Relaxed structures: YSc3Al2N6

A uniaxial stress strained YSc3Al2N6 along [001]. Positive strain is tensile. Indices refer to the conventional cell of the ordered crystal (Cm). The atoms and the rest of the lattice relaxed, so that the only stress is the imposed one.

YSc3Al2N6 (Cm), -0.5% uniaxial strain along [001], relaxed in PBE (VASP):
{"group": "Cm", "cell": {"a": 13.444, "b": 3.234, "c": 6.542, "beta": 103.99}, "sites": [["Al", "2a", 0.1671, 0.5, 0.7789], ["Al", "2a", 0.1692, 0.5, 0.3178], ["N", "2a", 0.0049, 0.5, 0.2658], ["N", "2a", 0.0121, 0.5, 0.7449], ["N", "2a", 0.1676, 0, 0.604], ["N", "2a", 0.1715, 0, 0.1467], ["N", "2a", 0.3183, 0.5, 0.912], ["N", "2a", 0.3284, 0.5, 0.4242], ["Sc", "2a", 0.0011, 0, 0.4929], ["Sc", "2a", 0.325, 0, 0.1593], ["Sc", "2a", 0.3292, 0, 0.6545], ["Y", "2a", 0.0056, 0, 0.9991]]}

YSc3Al2N6 (Cm), -1% uniaxial strain along [001], relaxed in PBE (VASP):
{"group": "Cm", "cell": {"a": 13.469, "b": 3.233, "c": 6.509, "beta": 103.89}, "sites": [["Al", "2a", 0.3309, 0, 0.6822], ["Al", "2a", 0.3328, 0, 0.2191], ["N", "2a", 0.1716, 0, 0.5766], ["N", "2a", 0.1815, 0, 0.0882], ["N", "2a", 0.3285, 0.5, 0.8558], ["N", "2a", 0.3324, 0.5, 0.3964], ["N", "2a", 0.488, 0, 0.2553], ["N", "2a", 0.4949, 0, 0.7342], ["Sc", "2a", 0.1712, 0.5, 0.345], ["Sc", "2a", 0.1748, 0.5, 0.8401], ["Sc", "2a", 0.4987, 0.5, 0.5064], ["Y", "2a", 0.4946, 0.5, 0.0007]]}

YSc3Al2N6 (Cm), -1.5% uniaxial strain along [001], relaxed in PBE (VASP):
{"group": "Cm", "cell": {"a": 13.495, "b": 3.231, "c": 6.477, "beta": 103.8}, "sites": [["Al", "2a", 0.1672, 0.5, 0.7831], ["Al", "2a", 0.1691, 0.5, 0.3178], ["N", "2a", 0.0053, 0.5, 0.2658], ["N", "2a", 0.0119, 0.5, 0.7445], ["N", "2a", 0.1676, 0, 0.6032], ["N", "2a", 0.1714, 0, 0.1417], ["N", "2a", 0.3187, 0.5, 0.9116], ["N", "2a", 0.3283, 0.5, 0.4227], ["Sc", "2a", 0.0015, 0, 0.4943], ["Sc", "2a", 0.3253, 0, 0.1605], ["Sc", "2a", 0.3285, 0, 0.6554], ["Y", "2a", 0.0053, 0, 0.9994]]}

YSc3Al2N6 (Cm), -1.5% uniaxial strain along [001], other dimensions held, relaxed in PBE (VASP):
{"group": "Cm", "cell": {"a": 13.407, "b": 3.237, "c": 6.477, "beta": 103.88}, "sites": [["Al", "2a", 0.1672, 0.5, 0.7826], ["Al", "2a", 0.169, 0.5, 0.3176], ["N", "2a", 0.0054, 0.5, 0.2659], ["N", "2a", 0.0116, 0.5, 0.7445], ["N", "2a", 0.1675, 0, 0.6043], ["N", "2a", 0.1715, 0, 0.1429], ["N", "2a", 0.3187, 0.5, 0.912], ["N", "2a", 0.3282, 0.5, 0.423], ["Sc", "2a", 0.0014, 0, 0.4936], ["Sc", "2a", 0.3256, 0, 0.16], ["Sc", "2a", 0.3289, 0, 0.6549], ["Y", "2a", 0.0051, 0, 0.9987]]}
